Crystal record: Hg2Zn3CdS2Se4 (P1)

Hg2Zn3CdS2Se4 was built from HgZn2SSe2 (Cm; itself made from ZnSe by substitution) by replacing 25% of the Zn by Cd in an ordered pattern.

The geometry is from HSE06 (our DFT code, 420 eV cutoff). Values from r2SCAN (our DFT code) and the machine-learned potential PET-OMat-S+D3(BJ) follow a separate relaxation.

Computing times, on virtual CPUs of a shared AMD EPYC server
Method | k-points | One run
HSE06 (our DFT code) | 2×2×2 | 78 s on 1 CPU
r2SCAN (our DFT code) | 4×5×4 | 3.6 min on 1 CPU
PET-OMat-S+D3(BJ) | n/a | under 1 s on 1 CPU
One run is the wall time to compute the 12-atom cell from scratch, at fixed geometry with those k-points, plus any analysis of its bands, orbitals and charges, which differs between methods. Semilocal runs correct the energies, forces and stresses of HSE06 (our DFT code) for a coarse k-mesh, and a single run's time leaves them out.

Spin-orbit coupling is left out of the properties listed below, though the crystal holds Hg. The formation energy's elemental references include the S8 molecule. The HSE06 k-mesh is coarse, which can put its gap about 0.05 eV off.

The crystal is triclinic (P1). Its primitive cell in extended XYZ format, in Å:
12
Lattice="-4.3546 -2.0599 -5.2702 -2.5035 4.1226 5.2816 2.5018 4.1225 -5.2823" pbc="T T T"
S 0.51 6.077 -1.344
S 0.519 2.166 -1.365
Cd -2.505 4.126 5.18
Zn -0.003 4.116 -0.107
Zn -0.535 6.179 -3.433
Zn -0.584 2.067 -3.448
Se -2.972 6.186 -3.137
Se -3.064 2.062 -3.244
Se -2.402 4.12 0.598
Se -0.043 4.127 -4.707
Hg -1.323 4.136 -7.029
Hg -3.776 4.114 -1.691

At 0 K, PBEsol in our DFT code finds no imaginary vibration at the zone centre.

Method | Band gap (eV) | Formation energy (eV/atom) | Volume per atom (Å³) | Bulk modulus (GPa)
HSE06 | 1.34 | −0.669 | 24.87 | 59
r2SCAN | 0.80 | −0.648 | 24.62 | 60
PET-OMat-S+D3(BJ) | n/a | −0.507 | 24.54 | 58

In HSE06 the gap is direct in this ordered cell. LDA in the program VASP disagrees on the band gap, giving 0.16 eV. Local-orbital LDA in the program CP2K disagrees on the band gap, giving 0.28 eV.